Relaxed structures: LaAlO3

In LaAlO3, every Al atom was replaced by Y or In. Each began in the structure of LaAlO3, and the atoms and the lattice relaxed within its symmetry.

LaAlO3 (Imma), relaxed in SCAN+rVV10 (VASP):
{"group": "Imma", "cell": {"a": 5.342, "b": 7.546, "c": 5.356}, "sites": [["Al", "4a", 0, 0, 0], ["La", "4e", 0, 0.25, 0.4991], ["O", "4e", 0, 0.25, 0.9617], ["O", "8g", 0.25, 0.0195, 0.25]]}

LaAlO3 (Imma), relaxed in rSCAN (VASP):
{"group": "Imma", "cell": {"a": 5.348, "b": 7.555, "c": 5.363}, "sites": [["Al", "4a", 0, 0, 0], ["La", "4e", 0, 0.25, 0.4993], ["O", "4e", 0, 0.25, 0.9639], ["O", "8g", 0.25, 0.0184, 0.25]]}

LaYO3 (Imma), unstable to distortion according to a learned potential, relaxed in SCAN+rVV10 (VASP):
{"group": "Imma", "cell": {"a": 5.986, "b": 8.632, "c": 5.922}, "sites": [["La", "4e", 0, 0.25, 0.53], ["O", "4e", 0, 0.25, 0.14], ["O", "8g", 0.25, 0.0813, 0.75], ["Y", "4a", 0, 0, 0]]}

LaInO3 (Imma), unstable to distortion according to a learned potential, relaxed in SCAN+rVV10 (VASP):
{"group": "Imma", "cell": {"a": 5.797, "b": 8.32, "c": 5.798}, "sites": [["In", "4a", 0, 0, 0], ["La", "4e", 0, 0.25, 0.4787], ["O", "4e", 0, 0.25, 0.8795], ["O", "8g", 0.25, 0.0705, 0.25]]}

LaInO3 (Imma), unstable to distortion according to a learned potential, relaxed in rSCAN (VASP):
{"group": "Imma", "cell": {"a": 5.812, "b": 8.358, "c": 5.808}, "sites": [["In", "4a", 0, 0, 0], ["La", "4e", 0, 0.25, 0.5216], ["O", "4e", 0, 0.25, 0.1204], ["O", "8g", 0.25, 0.0705, 0.75]]}
